Relaxed structures: TiTe2

Sheets with different numbers of (0001) layers were taken from layered TiTe2, stacked as in the bulk. Each sheet stands free in vacuum, and its atoms and in-plane lattice relaxed.

A sheet of TiTe2 (P-3m1), 3 layers, relaxed in PBE+D3(BJ) (GPAW):
9
Lattice="3.6749 0 0 -1.8374 3.1825 0 0 0 29.2021" pbc="T T F"
Te 1.837 1.061 6.408
Ti 0 0 8.18
Te 0 2.122 9.916
Te 1.837 1.061 12.859
Ti 0 0 14.601
Te 0 2.122 16.343
Te 1.837 1.061 19.286
Ti 0 0 21.022
Te 0 2.122 22.794
